Orthorhombic LaHf2CoIr from first principles

LaHf2CoIr was built from LaTi2Ir2 (I4/mmm) by replacing 50% of the Ir by Co in an ordered pattern, then replacing Ti by Hf.

Method
The geometry is from r2SCAN (500 eV cutoff) under symmetry constraints. Values from the hybrid HSE06, PBEsol and the machine-learned potential MACE-MPA-0 follow a separate relaxation.

Computing times, on virtual CPUs of a shared AMD EPYC server
Method | k-points | One run
r2SCAN | 6×6×6 | 2.6 min on 1 CPU
PBEsol | 6×6×6 | 1.7 min on 1 CPU
r2SCAN+rVV10 | 6×6×6 | 2.2 min on 2 CPUs
HSE06 | 6×6×6 | 85 s on 12 CPUs
MACE-MPA-0 | n/a | under 1 s on 1 CPU
PBEsol+DMFT (w2dynamics) | 6×6×6 | not given
One run is the wall time to compute the 10-atom cell from scratch, at fixed geometry with those k-points, plus any analysis of its bands, orbitals and charges, which differs between methods. DMFT's k-points and times are for primitive cells, which can have fewer atoms, and one run covers its bands and all the iterations of its loop.

The properties listed below are for a state with no moment on Co. HSE06 tends to make a metal's bands too wide and its moments too large, so a GGA is often nearer to measurement. The density of states is a broadened average over interpolated bands, and can be 20% or more from the value at the Fermi level itself.

Structure
The crystal is orthorhombic (Cmcm). Its primitive cell in POSCAR format:
LaHf2CoIr
1.0
4.469 4.469 0
4.4611 -4.4611 0
-2.2345 -2.2345 -5.2788
Hf La Ir Co
4 2 2 2
Direct
0.9952 0.75 0.5
0.5048 0.25 0.5
0.5048 0.75 0.5
0.9952 0.25 0.5
0.0011 0 0.0022
0.4989 0.5 0.9978
0.1084 0.5 0.2169
0.3916 0 0.7831
0.6245 0 0.2489
0.8755 0.5 0.7511

Properties
Property | Method and value
Formation energy (eV/atom) | r2SCAN gives −0.504, HSE06 gives −0.418, PBEsol gives −0.495, MACE-MPA-0 gives −0.524
Volume per atom (Å³) | r2SCAN gives 21.05, HSE06 gives 21.03, PBEsol gives 20.51, MACE-MPA-0 gives 21.72
Bulk modulus (GPa) | PBEsol gives 127, MACE-MPA-0 gives 94
Density of states at E_F (states/eV per atom) | r2SCAN gives 0.79, HSE06 gives 0.71, PBEsol gives 0.80
Shear modulus (GPa) | PBEsol gives 35, MACE-MPA-0 gives 27
Debye temperature from elasticity (K) | PBEsol gives 207, MACE-MPA-0 gives 183

It has no band gap in r2SCAN. It has none in HSE06 either. Dynamical mean-field theory (PBEsol+DMFT in w2dynamics; U = 7.3 eV and J = 0.88 eV on Co d; no 4f states) describes the paramagnet at 600 K. Such results depend on U and J. The paramagnet is a Fermi liquid. It has a mass enhancement of 1.1 and no large unscreened d moment.

Stability
At 0 K, r2SCAN finds no imaginary vibration at the zone centre.